Relaxed structures: BaCu2O2

In BaCu2O2, every Ba atom was replaced by Ca or Sr. Each began in the structure of BaCu2O2, and the atoms and the lattice relaxed within its symmetry.

BaCu2O2 (I41/amd), relaxed in LDA (SIESTA):
{"group": "I4_1/amd", "origin": 2, "cell": {"a": 5.601, "c": 9.942}, "sites": [["Ba", "4a", 0, 0.25, 0.875], ["Cu", "8d", 0, 0, 0.5], ["O", "8e", 0, 0.25, 0.1338]]}

CaCu2O2 (I41/amd), relaxed in PBEsol (VASP):
{"group": "I4_1/amd", "origin": 2, "cell": {"a": 5.212, "c": 9.476}, "sites": [["Ca", "4a", 0, 0.25, 0.875], ["Cu", "8d", 0, 0, 0.5], ["O", "8e", 0, 0.25, 0.1131]]}

CaCu2O2 (I41/amd), relaxed in LDA (SIESTA):
{"group": "I4_1/amd", "origin": 2, "cell": {"a": 5.102, "c": 9.452}, "sites": [["Ca", "4a", 0, 0.25, 0.875], ["Cu", "8d", 0, 0, 0.5], ["O", "8e", 0, 0.25, 0.1109]]}

SrCu2O2 (I41/amd), relaxed in LDA (SIESTA):
{"group": "I4_1/amd", "origin": 2, "cell": {"a": 5.329, "c": 9.719}, "sites": [["Cu", "8d", 0, 0, 0.5], ["O", "8e", 0, 0.25, 0.1219], ["Sr", "4a", 0, 0.25, 0.875]]}

SrCu2O2 (I41/amd), held on the lattice of BaCu2O2, relaxed in PBEsol (VASP):
{"group": "I4_1/amd", "origin": 2, "cell": {"a": 5.671, "c": 9.973}, "sites": [["Cu", "8d", 0, 0, 0.5], ["O", "8e", 0, 0.25, 0.1302], ["Sr", "4a", 0, 0.25, 0.875]]}

SrCu2O2 (I41/amd), held on the lattice of BaCu2O2, relaxed in LDA (SIESTA):
{"group": "I4_1/amd", "origin": 2, "cell": {"a": 5.602, "c": 9.941}, "sites": [["Cu", "8d", 0, 0, 0.5], ["O", "8e", 0, 0.25, 0.1288], ["Sr", "4a", 0, 0.25, 0.875]]}
